Relaxed structures: AlOCl

In AlOCl, one O atom in 8 was replaced by N, F or P. All runs used one cell of 24 atoms, in which the atoms and the lattice relaxed.

N substituting for O in AlOCl (Pmmn), 1 in 8, spin-polarized, relaxed in r2SCAN+D3(BJ) (VASP):
{"group": "Fmm2", "cell": {"a": 7.299, "b": 12.656, "c": 15.338}, "sites": [["Al", "8b", 0.25, 0.25, 0.0717], ["Al", "8c", 0, 0.1267, 0.1802], ["Al", "8c", 0, 0.1304, 0.6734], ["Al", "8d", 0.2446, 0, 0.0751], ["Cl", "4a", 0, 0, 0.2879], ["Cl", "4a", 0, 0, 0.7776], ["Cl", "8c", 0, 0.2485, 0.7871], ["Cl", "16e", 0.2476, 0.1242, 0.9643], ["N", "4a", 0, 0, 0.598], ["O", "4a", 0, 0, 0.1028], ["O", "8c", 0, 0.2494, 0.5981], ["O", "16e", 0.2462, 0.1286, 0.1514]]}

N substituting for O in AlOCl (Pmmn), 1 in 8, spin-polarized, relaxed in rev-vdW-DF2 (VASP):
{"group": "Fmm2", "cell": {"a": 7.345, "b": 12.764, "c": 15.397}, "sites": [["Al", "8b", 0.25, 0.25, 0.4288], ["Al", "8c", 0, 0.1267, 0.3192], ["Al", "8c", 0, 0.13, 0.8264], ["Al", "8d", 0.2454, 0, 0.4253], ["Cl", "4a", 0, 0, 0.2113], ["Cl", "4a", 0, 0, 0.7209], ["Cl", "8c", 0, 0.2482, 0.7123], ["Cl", "16e", 0.2479, 0.1241, 0.5366], ["N", "4a", 0, 0, 0.9013], ["O", "4a", 0, 0, 0.3973], ["O", "8c", 0, 0.2492, 0.9022], ["O", "16e", 0.246, 0.1288, 0.3486]]}

F substituting for O in AlOCl (Pmmn), 1 in 8, spin-polarized, relaxed in r2SCAN+D3(BJ) (VASP):
{"group": "Fmm2", "cell": {"a": 7.039, "b": 12.665, "c": 16.243}, "sites": [["Al", "8b", 0.25, 0.25, 0.4267], ["Al", "8c", 0, 0.1084, 0.8], ["Al", "8c", 0, 0.1228, 0.3283], ["Al", "8d", 0.2491, 0, 0.4312], ["Cl", "4a", 0, 0, 0.2236], ["Cl", "4a", 0, 0, 0.6833], ["Cl", "8c", 0, 0.2472, 0.2205], ["Cl", "16e", 0.2448, 0.1273, 0.5313], ["F", "4a", 0, 0, 0.9438], ["O", "4a", 0, 0, 0.4002], ["O", "8c", 0, 0.2333, 0.4015], ["O", "16e", 0.2328, 0.1181, 0.852]]}

F substituting for O in AlOCl (Pmmn), 1 in 8, spin-polarized, relaxed in rev-vdW-DF2 (VASP):
{"group": "Fmm2", "cell": {"a": 7.107, "b": 12.756, "c": 16.287}, "sites": [["Al", "8b", 0.25, 0.25, 0.427], ["Al", "8c", 0, 0.1094, 0.8004], ["Al", "8c", 0, 0.1229, 0.3275], ["Al", "8d", 0.2483, 0, 0.4317], ["Cl", "4a", 0, 0, 0.2225], ["Cl", "4a", 0, 0, 0.6829], ["Cl", "8c", 0, 0.247, 0.2191], ["Cl", "16e", 0.244, 0.1274, 0.5321], ["F", "4a", 0, 0, 0.9445], ["O", "4a", 0, 0, 0.4002], ["O", "8c", 0, 0.2342, 0.401], ["O", "16e", 0.2336, 0.1182, 0.852]]}

P substituting for O in AlOCl (Pmmn), 1 in 8, spin-polarized, relaxed in r2SCAN+D3(BJ) (VASP):
{"group": "Fmm2", "cell": {"a": 7.655, "b": 12.525, "c": 15.478}, "sites": [["Al", "8b", 0.25, 0.25, 0.1732], ["Al", "8c", 0, 0.1265, 0.0735], ["Al", "8c", 0, 0.1291, 0.5669], ["Al", "8d", 0.219, 0, 0.6771], ["Cl", "4a", 0, 0, 0.4603], ["Cl", "4a", 0, 0, 0.9692], ["Cl", "8c", 0, 0.2478, 0.9611], ["Cl", "16e", 0.2065, 0.1312, 0.7847], ["O", "4a", 0, 0, 0.6406], ["O", "8c", 0, 0.2468, 0.1459], ["O", "16e", 0.2447, 0.1271, 0.5978], ["P", "4a", 0, 0, 0.2043]]}

P substituting for O in AlOCl (Pmmn), 1 in 8, spin-polarized, relaxed in rev-vdW-DF2 (VASP):
{"group": "Fmm2", "cell": {"a": 7.711, "b": 12.622, "c": 15.531}, "sites": [["Al", "8b", 0.25, 0.25, 0.3263], ["Al", "8c", 0, 0.1261, 0.4263], ["Al", "8c", 0, 0.1292, 0.9339], ["Al", "8d", 0.2192, 0, 0.823], ["Cl", "4a", 0, 0, 0.0409], ["Cl", "4a", 0, 0, 0.5315], ["Cl", "8c", 0, 0.2475, 0.5397], ["Cl", "16e", 0.2066, 0.1311, 0.7145], ["O", "4a", 0, 0, 0.8598], ["O", "8c", 0, 0.2468, 0.3538], ["O", "16e", 0.2446, 0.127, 0.9023], ["P", "4a", 0, 0, 0.2944]]}
